Relaxed structures from a DFT study of Bi on Al's site in AlN (P63mc)

They can include metastable forms and reference structures, such as a clean host or a free molecule. Learned potentials proposed many of the starting structures, and made any amorphous part.

A periodic cell (Al31BiN32, charge -1, net moment 1 μB), relaxed in HSE06:
64
Lattice="7.7677 2.6908 -4.9791 -1.5535 8.0724 -4.9791 7.7677 2.6908 4.9791" pbc="T T T"
N 4.651 9.894 -8.08
N 7.771 9.886 -8.076
Al 6.201 8.995 -7.491
N 7.72 6.555 -5.771
N 4.649 6.274 -5.58
N 3.127 8.955 -5.584
N 6.193 9.016 -5.6
N 9.343 8.96 -5.583
N 10.875 11.606 -5.576
Al 3.102 7.174 -4.992
Al 6.178 7.227 -5.022
Al 9.306 7.168 -4.996
Al 4.643 9.848 -4.976
Al 7.782 9.816 -4.981
Al 10.867 9.85 -4.987
Al 12.393 12.56 -5.019
Bi 7.912 4.565 -4.787
N 1.574 4.501 -3.1
N 4.667 4.477 -3.104
N 10.89 4.464 -3.071
N 3.109 7.168 -3.097
N 6.23 7.153 -3.104
N 9.301 7.176 -3.077
N 12.366 7.208 -3.118
N 4.668 9.814 -3.116
N 7.763 9.806 -3.114
N 10.858 9.874 -3.088
N 13.915 9.904 -3.113
Al 3.103 3.588 -2.509
Al 1.56 6.273 -2.494
Al 4.664 6.267 -2.522
Al 10.86 6.268 -2.496
Al 3.127 8.958 -2.486
Al 6.212 8.959 -2.507
Al 9.321 8.966 -2.493
Al 12.406 8.974 -2.499
Al 10.873 11.664 -2.497
Al 6.165 3.569 -2.386
Al 9.383 3.566 -2.351
N 7.77 4.482 -2.355
Al 7.772 6.335 -2.353
N 1.782 0.723 -0.795
N 13.698 6.127 -0.803
N 3.088 3.579 -0.619
N 4.649 6.276 -0.625
N 10.816 6.261 -0.605
N 9.35 8.937 -0.602
N 6.202 8.985 -0.609
N 6.107 3.547 -0.499
N 9.404 3.53 -0.477
N 7.739 6.38 -0.479
Al 7.752 4.479 -0.194
Al 3.117 1.779 -0.018
Al 4.604 4.496 -0.004
Al 10.919 4.482 0.001
Al 12.39 7.149 -0.044
Al 6.159 7.21 0.001
Al 9.329 7.183 0.014
Al 7.798 9.817 -0.038
N 7.752 4.482 1.829
N 10.905 4.505 1.872
Al 9.332 3.563 2.342
Al 7.739 6.304 2.347
Al 6.171 3.571 2.372

A periodic cell (Al31BiN32, charge -2), relaxed in HSE06:
64
Lattice="7.7677 2.6908 -4.9791 -1.5535 8.0724 -4.9791 7.7677 2.6908 4.9791" pbc="T T T"
N 4.673 9.88 -8.055
N 7.799 9.883 -8.048
Al 6.226 8.986 -7.471
Al 3.121 8.969 -7.445
N 7.726 6.548 -5.763
N 4.659 6.264 -5.557
N 3.137 8.951 -5.555
N 6.216 8.996 -5.586
N 9.37 8.914 -5.548
N 10.902 11.552 -5.53
Al 3.116 7.174 -4.96
Al 6.2 7.2 -5.006
Al 4.663 9.832 -4.968
Al 7.814 9.784 -4.963
Al 10.886 9.81 -4.952
Al 12.411 12.566 -5.003
Al 9.322 7.093 -4.947
Bi 8.034 4.59 -4.691
N 1.59 4.488 -3.071
N 4.692 4.468 -3.088
N 6.266 7.132 -3.084
N 3.134 7.16 -3.064
N 12.386 7.219 -3.124
N 4.716 9.781 -3.12
N 7.792 9.785 -3.1
N 10.881 9.867 -3.053
N 13.932 9.898 -3.099
N 10.954 4.459 -3.016
N 9.351 7.182 -3.019
Al 3.129 3.577 -2.493
Al 1.587 6.256 -2.457
Al 4.692 6.255 -2.506
Al 6.245 8.942 -2.491
Al 9.348 8.962 -2.454
Al 12.429 8.965 -2.475
Al 6.207 3.567 -2.392
Al 10.916 6.261 -2.442
Al 3.18 8.961 -2.434
Al 9.431 3.569 -2.322
N 7.809 4.474 -2.277
Al 7.821 6.327 -2.325
N 13.547 6.017 -0.873
N 1.826 0.685 -0.801
N 3.13 3.574 -0.615
N 4.676 6.263 -0.612
N 10.805 6.258 -0.558
N 9.366 8.931 -0.563
N 6.222 8.974 -0.592
N 6.131 3.529 -0.49
N 9.443 3.502 -0.446
N 7.751 6.377 -0.449
Al 7.78 4.462 -0.189
Al 3.096 1.785 0.026
Al 4.634 4.482 0.001
Al 10.959 4.469 0.016
Al 12.418 7.125 -0.031
Al 6.174 7.202 0.019
Al 9.335 7.179 0.048
Al 7.81 9.816 -0.016
N 7.769 4.464 1.838
N 10.928 4.495 1.886
Al 6.177 3.545 2.384
Al 9.35 3.547 2.356
Al 7.752 6.282 2.372

A periodic cell (Al31BiN32, charge -3, net moment 1 μB), relaxed in HSE06:
64
Lattice="7.7677 2.6908 -4.9791 -1.5535 8.0724 -4.9791 7.7677 2.6908 4.9791" pbc="T T T"
N 4.648 9.877 -8.027
N 7.797 9.857 -8.019
Al 6.214 8.981 -7.453
Al 3.088 8.981 -7.431
N 7.726 6.649 -5.823
N 4.637 6.288 -5.554
N 6.187 9.012 -5.572
N 9.375 8.934 -5.533
N 3.115 8.968 -5.542
N 10.912 11.581 -5.522
Al 0.003 7.196 -4.979
Al 3.089 7.191 -4.955
Al 6.21 7.19 -5.002
Al 4.64 9.844 -4.963
Al 7.799 9.795 -4.98
Al 12.429 12.616 -4.982
Al 9.276 7.095 -4.949
Al 10.877 9.839 -4.944
Bi 7.937 4.507 -4.57
N 1.593 4.497 -3.093
N 4.667 4.483 -3.073
N 3.112 7.178 -3.057
N 6.232 7.166 -3.071
N 12.362 7.243 -3.128
N 4.696 9.804 -3.118
N 7.768 9.799 -3.12
N 13.9 9.907 -3.115
N 10.943 4.479 -3.008
N 9.331 7.202 -3.015
N 10.856 9.883 -3.045
Al 3.105 3.586 -2.49
Al 4.671 6.274 -2.503
Al 6.226 8.969 -2.49
Al 12.407 8.985 -2.472
Al 6.18 3.57 -2.376
Al 9.396 3.574 -2.354
Al 1.573 6.247 -2.44
Al 10.899 6.282 -2.442
Al 3.168 8.982 -2.425
Al 9.316 8.988 -2.445
Al 7.79 6.336 -2.348
N 7.771 4.487 -2.199
N 1.864 0.7 -0.867
N 13.521 6.039 -0.896
N 3.094 3.581 -0.605
N 4.657 6.279 -0.612
N 10.798 6.285 -0.564
N 6.21 8.994 -0.596
N 9.335 8.958 -0.555
N 6.093 3.541 -0.473
N 9.442 3.515 -0.457
N 7.736 6.407 -0.456
Al 7.763 4.481 -0.196
Al 3.052 1.79 0.028
Al 4.599 4.498 0.001
Al 10.952 4.491 -0.001
Al 6.16 7.225 0.009
Al 9.32 7.204 0.035
Al 12.421 7.153 -0.023
N 7.752 4.486 1.812
N 10.922 4.522 1.862
Al 9.339 3.571 2.333
Al 6.162 3.572 2.366
Al 7.742 6.309 2.365

A periodic cell (Al31BiN32, charge -4), relaxed in HSE06:
64
Lattice="7.7677 2.6908 -4.9791 -1.5535 8.0724 -4.9791 7.7677 2.6908 4.9791" pbc="T T T"
N 7.807 9.813 -7.987
N 4.639 9.852 -7.997
Al 3.067 8.974 -7.41
Al 6.221 8.951 -7.427
N 7.749 6.794 -5.89
N 0.398 8.74 -5.924
N 4.638 6.291 -5.551
N 6.171 9.013 -5.555
N 3.117 8.97 -5.524
N 9.409 8.951 -5.52
N 10.934 11.592 -5.519
Al 9.266 7.106 -4.957
Al 3.08 7.19 -4.951
Al 6.238 7.159 -4.991
Al -0.027 7.257 -4.956
Al 4.637 9.842 -4.957
Al 7.802 9.784 -5.003
Al 12.462 12.64 -4.957
Al 10.893 9.855 -4.931
Bi 7.851 4.434 -4.495
N 1.616 4.486 -3.116
N 4.657 4.48 -3.054
N 3.107 7.175 -3.051
N 6.215 7.18 -3.056
N 12.356 7.245 -3.132
N 4.693 9.809 -3.115
N 7.759 9.788 -3.148
N 13.886 9.894 -3.131
N 10.94 4.478 -3.007
N 9.322 7.2 -3.018
N 10.85 9.88 -3.033
Al 3.101 3.575 -2.49
Al 4.664 6.276 -2.498
Al 6.223 8.979 -2.49
Al 12.403 8.984 -2.468
Al 6.172 3.557 -2.366
Al 9.374 3.557 -2.392
Al 1.573 6.218 -2.423
Al 7.773 6.327 -2.369
Al 10.895 6.282 -2.446
Al 3.169 8.985 -2.421
Al 9.297 8.999 -2.431
N 7.759 4.487 -2.164
N 13.518 6.033 -0.914
N 3.083 3.574 -0.599
N 4.66 6.278 -0.61
N 10.814 6.294 -0.575
N 6.215 8.995 -0.599
N 6.086 3.542 -0.46
N 9.45 3.513 -0.469
N 7.742 6.409 -0.463
N 9.325 8.96 -0.545
Al 7.768 4.483 -0.196
Al 3.023 1.776 0.024
Al 4.589 4.497 0
Al 10.963 4.496 -0.024
Al 6.167 7.229 0
Al 9.328 7.207 0.022
Al 12.454 7.162 -0.011
N 7.755 4.491 1.802
N 10.937 4.531 1.831
Al 9.355 3.568 2.304
Al 6.164 3.577 2.355
Al 7.752 6.325 2.356

A periodic cell (Al31BiN32, charge -2, net moment 2 μB), relaxed in HSE06:
64
Lattice="7.7677 2.6908 -4.9791 -1.5535 8.0724 -4.9791 7.7677 2.6908 4.9791" pbc="T T T"
N 7.809 9.84 -8.032
N 4.67 9.86 -8.034
Al 6.234 8.96 -7.451
Al 3.115 8.956 -7.441
N 7.771 6.591 -5.797
N 4.667 6.269 -5.558
N 3.155 8.944 -5.551
N 6.213 8.991 -5.566
N 9.393 8.948 -5.548
N 10.922 11.598 -5.548
Al 9.312 7.144 -4.982
Al 0.034 7.169 -4.987
Al 3.117 7.163 -4.968
Al 6.238 7.171 -4.996
Al 4.671 9.826 -4.951
Al 7.813 9.79 -4.97
Al 10.902 9.844 -4.957
Al 12.445 12.57 -4.982
Bi 7.805 4.453 -4.637
N 1.618 4.48 -3.094
N 4.686 4.462 -3.066
N 10.91 4.453 -3.052
N 3.126 7.158 -3.07
N 6.239 7.155 -3.067
N 9.326 7.16 -3.054
N 12.383 7.203 -3.103
N 4.691 9.802 -3.095
N 7.781 9.79 -3.107
N 10.874 9.86 -3.059
N 13.93 9.882 -3.103
Al 3.125 3.569 -2.483
Al 1.587 6.238 -2.457
Al 4.683 6.258 -2.499
Al 10.888 6.256 -2.471
Al 3.153 8.952 -2.458
Al 6.234 8.954 -2.483
Al 9.33 8.959 -2.46
Al 12.427 8.964 -2.474
Al 6.182 3.542 -2.347
Al 9.398 3.536 -2.347
Al 7.784 6.319 -2.348
N 7.789 4.466 -2.245
N 1.856 0.716 -0.825
N 13.704 6.108 -0.816
N 3.104 3.561 -0.589
N 4.677 6.263 -0.605
N 10.849 6.258 -0.586
N 9.362 8.93 -0.571
N 6.23 8.974 -0.589
N 6.119 3.527 -0.461
N 9.452 3.504 -0.459
N 7.766 6.381 -0.463
Al 7.787 4.467 -0.194
Al 3.123 1.758 -0.006
Al 4.619 4.482 0.017
Al 10.956 4.473 0.009
Al 12.437 7.148 -0.016
Al 6.191 7.202 0.017
Al 9.354 7.176 0.029
N 7.779 4.47 1.818
N 10.941 4.502 1.873
Al 6.199 3.566 2.37
Al 9.361 3.558 2.357
Al 7.772 6.29 2.368

A periodic cell (Al31BiN32, charge +2), relaxed in DD-RSH-CAM:
64
Lattice="7.7677 2.6908 -4.9791 -1.5535 8.0724 -4.9791 7.7677 2.6908 4.9791" pbc="T T T"
N 4.661 9.882 -8.057
N 7.769 9.875 -8.054
Al 6.211 8.98 -7.465
N 4.673 6.27 -5.563
N 7.763 6.438 -5.626
N 3.135 8.961 -5.573
N 6.214 8.991 -5.573
N 9.324 8.987 -5.572
N 10.86 11.647 -5.573
Bi 7.771 4.482 -4.985
Al 3.112 7.172 -4.977
Al 6.154 7.243 -4.958
Al 9.373 7.242 -4.962
Al 4.667 9.861 -4.97
Al 7.77 9.857 -4.97
Al 10.87 9.869 -4.974
Al 12.396 12.478 -4.961
N 1.565 4.496 -3.083
N 4.663 4.482 -3.071
N 10.868 4.478 -3.075
N 3.11 7.172 -3.085
N 6.217 7.173 -3.071
N 9.307 7.167 -3.078
N 12.401 7.182 -3.082
N 4.656 9.85 -3.082
N 7.77 9.846 -3.081
N 10.873 9.866 -3.077
N 13.962 9.885 -3.083
N 7.766 4.485 -2.906
Al 3.1 3.585 -2.484
Al 1.569 6.283 -2.488
Al 4.655 6.281 -2.482
Al 10.863 6.275 -2.486
Al 3.111 8.953 -2.488
Al 6.213 8.976 -2.484
Al 9.331 8.968 -2.488
Al 12.422 8.973 -2.489
Al 10.88 11.651 -2.489
Al 6.151 3.557 -2.409
Al 9.381 3.553 -2.407
Al 7.762 6.348 -2.408
N 1.699 0.812 -0.647
N 3.097 3.582 -0.582
N 13.841 6.201 -0.647
N 4.651 6.283 -0.59
N 10.855 6.267 -0.594
N 9.343 8.948 -0.593
N 6.214 8.98 -0.582
N 6.205 3.592 -0.538
N 9.316 3.59 -0.537
N 7.758 6.283 -0.537
Al 3.2 1.807 0.02
Al 4.644 4.505 0.009
Al 7.761 4.487 0.031
Al 10.884 4.486 0.009
Al 6.188 7.179 0.009
Al 9.328 7.171 0.009
Al 12.34 7.192 0.021
Al 7.802 9.778 0.02
N 10.893 4.492 1.898
N 7.764 4.486 1.964
Al 6.169 3.568 2.397
Al 9.361 3.564 2.395
Al 7.762 6.326 2.397

A periodic cell (Al31BiN32, charge +1, net moment 1 μB), relaxed in DD-RSH-CAM:
64
Lattice="7.7677 2.6908 -4.9791 -1.5535 8.0724 -4.9791 7.7677 2.6908 4.9791" pbc="T T T"
N 4.653 9.885 -8.064
N 7.767 9.874 -8.058
Al 6.203 8.984 -7.473
N 7.754 6.515 -5.667
N 4.667 6.267 -5.566
N 3.146 8.957 -5.577
N 6.202 9.007 -5.581
N 9.329 8.994 -5.578
N 10.852 11.63 -5.578
Bi 7.768 4.476 -4.971
Al 3.108 7.168 -4.986
Al 6.165 7.245 -4.976
Al 9.346 7.238 -4.978
Al 7.767 9.85 -4.974
Al 4.662 9.861 -4.969
Al 10.866 9.864 -4.977
Al 12.381 12.494 -4.978
N 1.565 4.496 -3.089
N 4.657 4.479 -3.077
N 10.862 4.472 -3.079
N 3.105 7.17 -3.093
N 6.212 7.171 -3.077
N 9.295 7.162 -3.085
N 12.384 7.186 -3.092
N 4.651 9.841 -3.089
N 7.763 9.834 -3.093
N 10.864 9.866 -3.078
N 13.944 9.888 -3.092
N 7.757 4.484 -2.777
Al 3.095 3.582 -2.489
Al 1.562 6.28 -2.492
Al 4.652 6.277 -2.494
Al 10.851 6.27 -2.494
Al 3.104 8.95 -2.492
Al 6.207 8.972 -2.489
Al 9.321 8.96 -2.491
Al 12.414 8.971 -2.49
Al 10.876 11.654 -2.491
Al 6.155 3.563 -2.397
Al 9.361 3.558 -2.396
Al 7.753 6.331 -2.397
N 1.771 0.765 -0.694
N 13.762 6.161 -0.689
N 3.086 3.577 -0.588
N 4.646 6.28 -0.599
N 10.83 6.26 -0.601
N 9.345 8.931 -0.598
N 6.207 8.983 -0.588
N 6.18 3.587 -0.52
N 9.323 3.58 -0.52
N 7.745 6.298 -0.52
Al 3.187 1.787 0.003
Al 4.626 4.501 0.006
Al 7.753 4.486 0.011
Al 10.883 4.483 0.005
Al 6.177 7.186 0.007
Al 9.32 7.167 0.01
Al 12.337 7.173 0.003
Al 7.808 9.79 0.003
N 10.895 4.494 1.886
N 7.756 4.484 1.952
Al 6.155 3.563 2.403
Al 9.362 3.557 2.398
Al 7.753 6.332 2.403

A periodic cell (Al31BiN32), relaxed in DD-RSH-CAM:
64
Lattice="7.7677 2.6908 -4.9791 -1.5535 8.0724 -4.9791 7.7677 2.6908 4.9791" pbc="T T T"
N 4.661 9.896 -8.075
N 7.78 9.881 -8.069
Al 6.213 8.994 -7.484
N 7.76 6.545 -5.722
N 4.678 6.269 -5.574
N 3.161 8.953 -5.584
N 6.208 9.02 -5.59
N 9.348 8.994 -5.585
N 10.866 11.625 -5.585
Al 3.121 7.167 -4.994
Al 6.196 7.243 -5.002
Al 9.33 7.229 -5.002
Al 7.783 9.841 -4.975
Al 4.666 9.856 -4.968
Al 10.877 9.865 -4.986
Al 12.387 12.522 -5.002
Bi 7.774 4.481 -4.925
N 1.586 4.503 -3.098
N 4.674 4.477 -3.09
N 10.868 4.467 -3.09
N 3.117 7.17 -3.101
N 6.227 7.168 -3.09
N 9.296 7.16 -3.096
N 12.378 7.196 -3.101
N 4.661 9.83 -3.098
N 7.772 9.822 -3.102
N 10.869 9.869 -3.087
N 13.939 9.899 -3.101
Al 3.109 3.586 -2.498
N 7.767 4.485 -2.543
Al 1.57 6.282 -2.498
Al 4.668 6.274 -2.51
Al 10.852 6.267 -2.504
Al 3.113 8.954 -2.498
Al 6.216 8.968 -2.498
Al 9.328 8.959 -2.497
Al 12.42 8.974 -2.496
Al 10.887 11.66 -2.497
Al 6.174 3.571 -2.37
Al 9.361 3.565 -2.368
Al 7.762 6.321 -2.369
N 1.801 0.754 -0.748
N 13.746 6.151 -0.743
N 3.086 3.575 -0.598
N 4.656 6.281 -0.611
N 10.827 6.259 -0.611
N 9.363 8.931 -0.605
N 6.214 8.994 -0.597
N 6.146 3.568 -0.492
N 9.371 3.559 -0.491
N 7.751 6.347 -0.492
Al 7.761 4.489 -0.09
Al 3.179 1.77 -0.023
Al 4.618 4.5 0.006
Al 10.904 4.484 0.004
Al 6.179 7.204 0.007
Al 9.333 7.176 0.012
Al 12.36 7.157 -0.023
Al 7.825 9.816 -0.023
N 7.764 4.487 1.902
N 10.915 4.504 1.877
Al 6.164 3.567 2.382
Al 9.367 3.561 2.378
Al 7.761 6.331 2.382

A periodic cell (Al31BiN32, charge -1, net moment 1 μB), relaxed in DD-RSH-CAM:
64
Lattice="7.7677 2.6908 -4.9791 -1.5535 8.0724 -4.9791 7.7677 2.6908 4.9791" pbc="T T T"
N 4.651 9.893 -8.079
N 7.771 9.886 -8.075
Al 6.201 8.995 -7.491
N 7.723 6.555 -5.772
N 4.651 6.273 -5.582
N 3.128 8.954 -5.583
N 6.194 9.015 -5.6
N 9.343 8.961 -5.583
N 10.874 11.606 -5.576
Al 3.104 7.173 -4.993
Al 6.18 7.226 -5.024
Al 9.307 7.171 -4.997
Al 4.643 9.847 -4.976
Al 7.782 9.818 -4.98
Al 10.867 9.85 -4.988
Al 12.391 12.558 -5.019
Bi 7.916 4.568 -4.796
N 1.575 4.501 -3.102
N 4.667 4.477 -3.103
N 10.889 4.464 -3.07
N 3.11 7.168 -3.097
N 6.23 7.153 -3.104
N 9.3 7.176 -3.076
N 12.365 7.207 -3.118
N 4.667 9.814 -3.116
N 7.763 9.807 -3.115
N 10.857 9.874 -3.089
N 13.916 9.904 -3.114
Al 3.103 3.588 -2.509
Al 1.561 6.273 -2.494
Al 4.665 6.266 -2.521
Al 10.859 6.268 -2.495
Al 3.126 8.957 -2.486
Al 6.211 8.96 -2.509
Al 9.321 8.966 -2.493
Al 12.405 8.974 -2.501
Al 10.872 11.664 -2.497
Al 6.166 3.569 -2.383
Al 7.772 6.331 -2.352
Al 9.379 3.567 -2.35
N 7.767 4.481 -2.35
N 1.782 0.726 -0.795
N 13.695 6.124 -0.801
N 3.088 3.579 -0.62
N 4.65 6.276 -0.624
N 10.815 6.262 -0.604
N 9.35 8.939 -0.601
N 6.202 8.986 -0.61
N 6.106 3.545 -0.499
N 9.404 3.53 -0.478
N 7.74 6.381 -0.481
Al 7.752 4.479 -0.197
Al 3.119 1.779 -0.018
Al 4.605 4.494 -0.003
Al 10.917 4.481 0.001
Al 12.389 7.147 -0.044
Al 6.161 7.21 0.001
Al 9.328 7.184 0.013
Al 7.798 9.819 -0.039
N 7.752 4.483 1.833
N 10.905 4.504 1.871
Al 9.334 3.562 2.343
Al 7.739 6.307 2.348
Al 6.169 3.57 2.375

A periodic cell (Al31BiN32, charge -2), relaxed in DD-RSH-CAM:
64
Lattice="7.7677 2.6908 -4.9791 -1.5535 8.0724 -4.9791 7.7677 2.6908 4.9791" pbc="T T T"
N 4.673 9.88 -8.055
N 7.799 9.882 -8.048
Al 6.225 8.986 -7.47
Al 3.121 8.968 -7.445
N 7.729 6.553 -5.763
N 4.661 6.263 -5.559
N 3.139 8.95 -5.555
N 6.216 8.997 -5.585
N 9.369 8.917 -5.549
N 10.899 11.551 -5.531
Al 3.118 7.172 -4.961
Al 6.202 7.2 -5.007
Al 4.663 9.832 -4.967
Al 7.813 9.787 -4.962
Al 10.886 9.812 -4.953
Al 12.407 12.563 -5.005
Al 9.324 7.097 -4.948
Bi 8.044 4.596 -4.699
N 1.591 4.488 -3.073
N 4.693 4.467 -3.088
N 6.266 7.133 -3.083
N 3.135 7.158 -3.066
N 12.385 7.217 -3.125
N 4.713 9.781 -3.12
N 7.791 9.786 -3.1
N 10.881 9.866 -3.054
N 13.933 9.898 -3.099
N 10.953 4.458 -3.014
N 9.348 7.184 -3.019
Al 3.129 3.577 -2.493
Al 1.587 6.255 -2.457
Al 4.692 6.254 -2.504
Al 6.244 8.943 -2.492
Al 9.348 8.963 -2.454
Al 12.428 8.964 -2.478
Al 6.209 3.567 -2.389
Al 10.913 6.26 -2.442
Al 3.178 8.959 -2.435
Al 9.428 3.569 -2.319
N 7.808 4.475 -2.273
Al 7.82 6.325 -2.322
N 13.541 6.013 -0.873
N 1.831 0.685 -0.8
N 3.131 3.575 -0.616
N 4.677 6.263 -0.61
N 10.802 6.257 -0.559
N 9.367 8.931 -0.563
N 6.222 8.974 -0.593
N 6.13 3.528 -0.49
N 9.442 3.502 -0.447
N 7.752 6.379 -0.45
Al 7.779 4.463 -0.191
Al 3.099 1.785 0.026
Al 4.635 4.481 0.002
Al 10.956 4.468 0.018
Al 12.416 7.122 -0.032
Al 6.176 7.203 0.02
Al 9.335 7.179 0.047
Al 7.812 9.816 -0.018
N 7.768 4.464 1.841
N 10.928 4.495 1.886
Al 6.174 3.543 2.387
Al 9.351 3.547 2.359
Al 7.753 6.285 2.375

A periodic cell (Al31BiN32, charge -3, net moment 1 μB), relaxed in DD-RSH-CAM:
64
Lattice="7.7677 2.6908 -4.9791 -1.5535 8.0724 -4.9791 7.7677 2.6908 4.9791" pbc="T T T"
N 4.647 9.878 -8.028
N 7.797 9.857 -8.019
Al 6.213 8.982 -7.453
Al 3.089 8.981 -7.432
N 7.729 6.653 -5.821
N 4.639 6.286 -5.557
N 6.188 9.013 -5.572
N 9.375 8.939 -5.534
N 3.119 8.966 -5.543
N 10.908 11.58 -5.523
Al 9.279 7.101 -4.951
Al 0.005 7.195 -4.981
Al 3.091 7.19 -4.957
Al 6.212 7.19 -5.004
Al 4.641 9.844 -4.962
Al 7.799 9.798 -4.978
Al 12.424 12.613 -4.985
Al 10.877 9.841 -4.945
Bi 7.945 4.51 -4.573
N 1.594 4.498 -3.093
N 4.668 4.482 -3.073
N 3.114 7.176 -3.058
N 6.231 7.166 -3.071
N 12.361 7.241 -3.128
N 4.695 9.803 -3.118
N 7.768 9.8 -3.119
N 13.901 9.907 -3.115
N 10.943 4.478 -3.007
N 9.329 7.202 -3.015
N 10.856 9.883 -3.047
Al 3.106 3.586 -2.491
Al 4.671 6.273 -2.502
Al 6.225 8.969 -2.492
Al 12.406 8.984 -2.476
Al 6.181 3.57 -2.373
Al 9.394 3.575 -2.351
Al 1.573 6.248 -2.441
Al 10.896 6.281 -2.442
Al 3.167 8.981 -2.426
Al 9.316 8.988 -2.445
Al 7.789 6.335 -2.344
N 7.77 4.489 -2.198
N 1.867 0.7 -0.865
N 13.516 6.034 -0.895
N 3.095 3.582 -0.606
N 4.658 6.278 -0.61
N 10.795 6.284 -0.564
N 6.209 8.994 -0.597
N 9.337 8.957 -0.556
N 6.093 3.54 -0.474
N 9.44 3.516 -0.458
N 7.737 6.408 -0.457
Al 7.761 4.482 -0.198
Al 3.056 1.79 0.026
Al 4.6 4.496 0.002
Al 10.949 4.49 0
Al 6.162 7.225 0.011
Al 9.32 7.204 0.036
Al 12.419 7.15 -0.026
N 7.751 4.486 1.816
N 10.922 4.521 1.863
Al 9.341 3.57 2.338
Al 6.158 3.569 2.371
Al 7.743 6.311 2.369

A periodic cell (Al31BiN32, charge -4), relaxed in DD-RSH-CAM:
64
Lattice="7.7677 2.6908 -4.9791 -1.5535 8.0724 -4.9791 7.7677 2.6908 4.9791" pbc="T T T"
N 7.808 9.814 -7.987
N 4.638 9.854 -7.998
Al 3.069 8.973 -7.412
Al 6.22 8.953 -7.427
N 7.75 6.801 -5.888
N 0.4 8.738 -5.92
N 4.641 6.29 -5.555
N 6.171 9.017 -5.556
N 3.121 8.968 -5.526
N 9.408 8.956 -5.522
N 10.929 11.59 -5.521
Al 9.267 7.112 -4.961
Al 3.084 7.188 -4.953
Al 6.24 7.163 -4.994
Al -0.024 7.253 -4.959
Al 4.637 9.843 -4.956
Al 7.802 9.787 -5
Al 12.457 12.636 -4.961
Al 10.892 9.856 -4.934
Bi 7.856 4.431 -4.489
N 1.616 4.487 -3.116
N 4.657 4.48 -3.055
N 3.109 7.174 -3.053
N 6.215 7.181 -3.056
N 12.354 7.243 -3.132
N 4.691 9.809 -3.116
N 7.759 9.789 -3.146
N 13.887 9.896 -3.131
N 10.94 4.477 -3.008
N 9.32 7.2 -3.019
N 10.85 9.88 -3.036
Al 3.102 3.576 -2.492
Al 4.666 6.275 -2.497
Al 6.222 8.978 -2.491
Al 12.403 8.984 -2.472
Al 6.173 3.557 -2.363
Al 9.373 3.557 -2.387
Al 1.572 6.219 -2.424
Al 7.772 6.326 -2.366
Al 10.893 6.281 -2.446
Al 3.168 8.984 -2.422
Al 9.299 8.998 -2.433
N 7.758 4.488 -2.163
N 13.514 6.03 -0.912
N 3.084 3.575 -0.6
N 4.66 6.278 -0.609
N 10.811 6.291 -0.575
N 6.214 8.994 -0.6
N 6.085 3.541 -0.461
N 9.448 3.514 -0.469
N 7.742 6.411 -0.464
N 9.329 8.957 -0.547
Al 7.766 4.484 -0.198
Al 3.028 1.775 0.02
Al 4.59 4.496 0.001
Al 10.96 4.494 -0.02
Al 6.169 7.229 0.001
Al 9.328 7.206 0.023
Al 12.451 7.16 -0.014
N 7.755 4.492 1.806
N 10.936 4.53 1.833
Al 9.356 3.567 2.312
Al 6.161 3.575 2.36
Al 7.752 6.329 2.362

A periodic cell (Al31BiN32, charge -2, net moment 2 μB), relaxed in DD-RSH-CAM:
64
Lattice="7.7677 2.6908 -4.9791 -1.5535 8.0724 -4.9791 7.7677 2.6908 4.9791" pbc="T T T"
N 7.809 9.841 -8.032
N 4.67 9.861 -8.033
Al 6.234 8.961 -7.451
Al 3.115 8.956 -7.441
N 7.772 6.596 -5.796
N 4.669 6.268 -5.56
N 3.157 8.942 -5.551
N 6.213 8.993 -5.565
N 9.392 8.951 -5.549
N 10.919 11.597 -5.549
Al 9.313 7.147 -4.983
Al 0.036 7.167 -4.988
Al 3.119 7.162 -4.969
Al 6.239 7.173 -4.997
Al 7.813 9.792 -4.968
Al 10.901 9.844 -4.958
Al 12.442 12.567 -4.984
Al 4.67 9.827 -4.95
Bi 7.805 4.452 -4.647
N 1.617 4.481 -3.094
N 4.686 4.462 -3.066
N 10.91 4.452 -3.052
N 3.127 7.157 -3.071
N 6.239 7.156 -3.066
N 9.325 7.161 -3.054
N 12.383 7.202 -3.104
N 4.691 9.802 -3.095
N 7.781 9.791 -3.106
N 10.874 9.86 -3.06
N 13.931 9.883 -3.103
Al 3.125 3.569 -2.483
Al 1.588 6.238 -2.458
Al 4.684 6.258 -2.498
Al 10.887 6.256 -2.471
Al 3.152 8.951 -2.458
Al 6.234 8.954 -2.483
Al 9.331 8.959 -2.46
Al 12.427 8.964 -2.477
Al 6.184 3.543 -2.344
Al 9.397 3.537 -2.345
Al 7.784 6.317 -2.346
N 7.788 4.466 -2.244
N 1.859 0.714 -0.824
N 13.701 6.105 -0.816
N 3.105 3.562 -0.59
N 4.678 6.263 -0.603
N 10.847 6.257 -0.585
N 9.364 8.929 -0.571
N 6.229 8.973 -0.589
N 6.118 3.526 -0.462
N 9.451 3.505 -0.46
N 7.767 6.382 -0.464
Al 7.786 4.468 -0.196
Al 3.126 1.757 -0.008
Al 4.621 4.481 0.018
Al 10.954 4.471 0.011
Al 12.436 7.146 -0.018
Al 6.192 7.201 0.018
Al 9.353 7.176 0.03
N 7.778 4.47 1.82
N 10.94 4.502 1.873
Al 6.197 3.564 2.373
Al 9.362 3.557 2.361
Al 7.773 6.293 2.371
